Relaxed structures: Sc3InN4

In Sc3InN4, one Sc atom in 12 (site 3 of 3) was replaced by Ti, Y or Zr. All runs used one cell of 32 atoms, in which the atoms and the lattice relaxed.

Sc3InN4 (Cmmm), relaxed in r2SCAN+D3(BJ)-ATM:
{"group": "Cmmm", "cell": {"a": 6.399, "b": 12.825, "c": 4.532}, "sites": [["In", "4j", 0, 0.1246, 0.5], ["N", "4f", 0.25, 0.25, 0.5], ["N", "4h", 0.2375, 0.5, 0.5], ["N", "4i", 0, 0.1235, 0], ["N", "4i", 0, 0.3735, 0], ["Sc", "4e", 0.25, 0.25, 0], ["Sc", "4g", 0.2496, 0.5, 0], ["Sc", "4j", 0, 0.3746, 0.5]]}

Ti substituting for Sc (site 3 of 3) in Sc3InN4 (Cmmm), 1 in 12, relaxed in r2SCAN:
{"group": "C2/m", "cell": {"a": 12.779, "b": 9.052, "c": 7.154, "beta": 116.54}, "sites": [["In", "8j", 0.0628, 0.2507, 0.2483], ["N", "4f", 0.25, 0.25, 0.5], ["N", "4h", 0, 0.24, 0.5], ["N", "4i", 0.0596, 0, 0.2567], ["N", "4i", 0.0615, 0.5, 0.2485], ["N", "4i", 0.1819, 0, 0.7421], ["N", "4i", 0.1865, 0.5, 0.7475], ["N", "8j", 0.1305, 0.2497, 0.9999], ["Sc", "2d", 0, 0.5, 0.5], ["Sc", "4i", 0.1251, 0, 0.9969], ["Sc", "4i", 0.1258, 0.5, 0.9997], ["Sc", "4i", 0.2483, 0, 0.4985], ["Sc", "8j", 0.1865, 0.2494, 0.7481], ["Ti", "2c", 0, 0, 0.5]]}

Ti substituting for Sc (site 3 of 3) in Sc3InN4 (Cmmm), 1 in 12, relaxed in PBEsol:
{"group": "C2/m", "cell": {"a": 12.707, "b": 9.002, "c": 7.117, "beta": 116.57}, "sites": [["In", "8j", 0.0626, 0.2508, 0.2478], ["N", "4f", 0.25, 0.25, 0.5], ["N", "4h", 0, 0.2396, 0.5], ["N", "4i", 0.0594, 0, 0.2566], ["N", "4i", 0.0614, 0.5, 0.2483], ["N", "4i", 0.1814, 0, 0.7415], ["N", "4i", 0.1863, 0.5, 0.7471], ["N", "8j", 0.1315, 0.2497, 0.0003], ["Sc", "2d", 0, 0.5, 0.5], ["Sc", "4i", 0.125, 0, 0.9966], ["Sc", "4i", 0.1259, 0.5, 0.9993], ["Sc", "4i", 0.2483, 0, 0.4986], ["Sc", "8j", 0.1866, 0.2494, 0.7479], ["Ti", "2c", 0, 0, 0.5]]}

Ti substituting for Sc (site 3 of 3) in Sc3InN4 (Cmmm), 1 in 12, relaxed in r2SCAN+D3(BJ)-ATM:
{"group": "C2/m", "cell": {"a": 12.748, "b": 9.029, "c": 7.136, "beta": 116.54}, "sites": [["In", "8j", 0.0627, 0.2507, 0.2483], ["N", "4f", 0.25, 0.25, 0.5], ["N", "4h", 0, 0.24, 0.5], ["N", "4i", 0.0596, 0, 0.2565], ["N", "4i", 0.0615, 0.5, 0.2485], ["N", "4i", 0.1819, 0, 0.742], ["N", "4i", 0.1865, 0.5, 0.7473], ["N", "8j", 0.1306, 0.2497, 0], ["Sc", "2d", 0, 0.5, 0.5], ["Sc", "4i", 0.1251, 0, 0.997], ["Sc", "4i", 0.1259, 0.5, 0.9997], ["Sc", "4i", 0.2483, 0, 0.4985], ["Sc", "8j", 0.1865, 0.2494, 0.7482], ["Ti", "2c", 0, 0, 0.5]]}

Y substituting for Sc (site 3 of 3) in Sc3InN4 (Cmmm), 1 in 12, relaxed in r2SCAN:
{"group": "C2/m", "cell": {"a": 12.908, "b": 9.138, "c": 7.226, "beta": 116.49}, "sites": [["In", "8j", 0.0624, 0.2509, 0.2482], ["N", "4f", 0.25, 0.25, 0.5], ["N", "4h", 0, 0.2576, 0.5], ["N", "4i", 0.062, 0.5, 0.2467], ["N", "4i", 0.0641, 0, 0.2404], ["N", "4i", 0.1875, 0.5, 0.7473], ["N", "4i", 0.1933, 0, 0.754], ["N", "8j", 0.131, 0.2499, 0.9988], ["Sc", "2d", 0, 0.5, 0.5], ["Sc", "4i", 0.1251, 0.5, 0.9998], ["Sc", "4i", 0.1264, 0, 0.0042], ["Sc", "4i", 0.2469, 0.5, 0.4972], ["Sc", "8j", 0.1893, 0.2518, 0.7515], ["Y", "2c", 0, 0, 0.5]]}

Y substituting for Sc (site 3 of 3) in Sc3InN4 (Cmmm), 1 in 12, relaxed in PBEsol:
{"group": "C2/m", "cell": {"a": 12.835, "b": 9.087, "c": 7.187, "beta": 116.48}, "sites": [["In", "8j", 0.0623, 0.2507, 0.248], ["N", "4f", 0.25, 0.25, 0.5], ["N", "4h", 0, 0.2576, 0.5], ["N", "4i", 0.0619, 0.5, 0.2463], ["N", "4i", 0.064, 0, 0.24], ["N", "4i", 0.1874, 0.5, 0.747], ["N", "4i", 0.1932, 0, 0.7536], ["N", "8j", 0.1319, 0.2499, 0.9987], ["Sc", "2d", 0, 0.5, 0.5], ["Sc", "4i", 0.125, 0.5, 0.9995], ["Sc", "4i", 0.1266, 0, 0.0039], ["Sc", "4i", 0.2469, 0.5, 0.4972], ["Sc", "8j", 0.1893, 0.2518, 0.7512], ["Y", "2c", 0, 0, 0.5]]}

Y substituting for Sc (site 3 of 3) in Sc3InN4 (Cmmm), 1 in 12, relaxed in r2SCAN+D3(BJ)-ATM:
{"group": "C2/m", "cell": {"a": 12.876, "b": 9.116, "c": 7.208, "beta": 116.49}, "sites": [["In", "8j", 0.0624, 0.2508, 0.2482], ["N", "4f", 0.25, 0.25, 0.5], ["N", "4h", 0, 0.2576, 0.5], ["N", "4i", 0.062, 0.5, 0.2466], ["N", "4i", 0.0641, 0, 0.2404], ["N", "4i", 0.1875, 0.5, 0.7473], ["N", "4i", 0.1933, 0, 0.754], ["N", "8j", 0.131, 0.2499, 0.9987], ["Sc", "2d", 0, 0.5, 0.5], ["Sc", "4i", 0.125, 0.5, 0.9997], ["Sc", "4i", 0.1264, 0, 0.0041], ["Sc", "4i", 0.247, 0.5, 0.4973], ["Sc", "8j", 0.1893, 0.2518, 0.7515], ["Y", "2c", 0, 0, 0.5]]}

Zr substituting for Sc (site 3 of 3) in Sc3InN4 (Cmmm), 1 in 12, relaxed in r2SCAN:
{"group": "C2/m", "cell": {"a": 12.845, "b": 9.099, "c": 7.189, "beta": 116.51}, "sites": [["In", "8j", 0.063, 0.2519, 0.2473], ["N", "4f", 0.25, 0.25, 0.5], ["N", "4h", 0, 0.2475, 0.5], ["N", "4i", 0.0615, 0, 0.2502], ["N", "4i", 0.0619, 0.5, 0.2485], ["N", "4i", 0.1862, 0, 0.7473], ["N", "4i", 0.1872, 0.5, 0.748], ["N", "8j", 0.1302, 0.2499, 0.9992], ["Sc", "2d", 0, 0.5, 0.5], ["Sc", "4i", 0.1258, 0.5, 0.9994], ["Sc", "4i", 0.1264, 0, 0.0022], ["Sc", "4i", 0.2485, 0.5, 0.4992], ["Sc", "8j", 0.1883, 0.2513, 0.7504], ["Zr", "2c", 0, 0, 0.5]]}

Zr substituting for Sc (site 3 of 3) in Sc3InN4 (Cmmm), 1 in 12, relaxed in PBEsol:
{"group": "C2/m", "cell": {"a": 12.773, "b": 9.048, "c": 7.151, "beta": 116.51}, "sites": [["In", "8j", 0.0629, 0.2518, 0.247], ["N", "4f", 0.25, 0.25, 0.5], ["N", "4h", 0, 0.2477, 0.5], ["N", "4i", 0.0615, 0, 0.2497], ["N", "4i", 0.0618, 0.5, 0.2482], ["N", "4i", 0.1864, 0, 0.7473], ["N", "4i", 0.1871, 0.5, 0.7478], ["N", "8j", 0.1311, 0.2498, 0.9991], ["Sc", "2d", 0, 0.5, 0.5], ["Sc", "4i", 0.1258, 0.5, 0.9994], ["Sc", "4i", 0.1265, 0, 0.002], ["Sc", "4i", 0.2486, 0.5, 0.4991], ["Sc", "8j", 0.1882, 0.2512, 0.7501], ["Zr", "2c", 0, 0, 0.5]]}

Zr substituting for Sc (site 3 of 3) in Sc3InN4 (Cmmm), 1 in 12, relaxed in r2SCAN+D3(BJ)-ATM:
{"group": "C2/m", "cell": {"a": 12.814, "b": 9.076, "c": 7.172, "beta": 116.51}, "sites": [["In", "8j", 0.063, 0.2519, 0.2473], ["N", "4f", 0.25, 0.25, 0.5], ["N", "4h", 0, 0.2476, 0.5], ["N", "4i", 0.0616, 0, 0.2501], ["N", "4i", 0.0618, 0.5, 0.2484], ["N", "4i", 0.1863, 0, 0.7474], ["N", "4i", 0.1872, 0.5, 0.748], ["N", "8j", 0.1302, 0.2499, 0.9992], ["Sc", "2d", 0, 0.5, 0.5], ["Sc", "4i", 0.1258, 0.5, 0.9994], ["Sc", "4i", 0.1264, 0, 0.0022], ["Sc", "4i", 0.2485, 0.5, 0.4992], ["Sc", "8j", 0.1883, 0.2513, 0.7504], ["Zr", "2c", 0, 0, 0.5]]}
